Computed properties of YLuTa2O8 (P2)

The starting structure is that of YTaO4 (P2/c), with 1/2 of the Y replaced by Lu in one ordered arrangement.

Method
The geometry is from PBEsol (VASP, 520 eV cutoff) under symmetry constraints. Values from the machine-learned potential MACE-MPA-0+D3(BJ) follow a separate relaxation.

PBEsol (VASP): With the Lu_3 pseudopotential, Lu's bonds to O and F come out up to about 1% shorter than in all-electron runs with the same functional, and volumes up to 4% smaller.

Structure
data_YLuTa2O8
_symmetry_space_group_name_H-M 'P2'
_symmetry_Int_Tables_number 3
_cell_length_a 5.065
_cell_length_b 5.38
_cell_length_c 5.243
_cell_angle_alpha 90
_cell_angle_beta 96.49
_cell_angle_gamma 90
loop_
_atom_site_label
_atom_site_fract_x
_atom_site_fract_y
_atom_site_fract_z
O1 0.2476 0.0804 0.3415
O2 0.7521 0.9248 0.1507
O3 0.2659 0.5594 0.2413
O4 0.7366 0.4366 0.2557
Y1 0 0.7655 0.5
Lu1 0 0.2327 0
Ta1 0.5 0.3026 0.5
Ta2 0.5 0.697 0

Y has 8 O at 2.27 to 2.48 Å; Lu has 8 O at 2.22 to 2.47 Å; Ta has 6 O at 1.87 to 2.20 Å.

Stability
At 0 K, PBEsol finds no imaginary vibration at the zone centre.

Properties
Property | PBEsol | MACE-MPA-0+D3(BJ)
Formation energy (eV/atom) | −3.386 | −3.501
Volume per atom (Å³) | 11.83 | 12.12
Mean static permittivity | 17.1 | n/a
Bulk modulus (GPa) | 153 | 136
Mean electronic permittivity | 4.73 | n/a
Shear modulus (GPa) | 74 | 63
Highest TO phonon at Γ (cm⁻¹) | 807 | 792

Computing times, on virtual CPUs of a shared server
Method | k-points | One run
PBEsol (VASP) | 6×5×5 | 3.1 min on 2 CPUs
MACE-MPA-0+D3(BJ) | n/a | under 1 s on 1 CPU
One run is the wall time to compute the 12-atom cell from scratch, at fixed geometry with those k-points, plus any analysis of its bands, orbitals and charges, which differs between methods.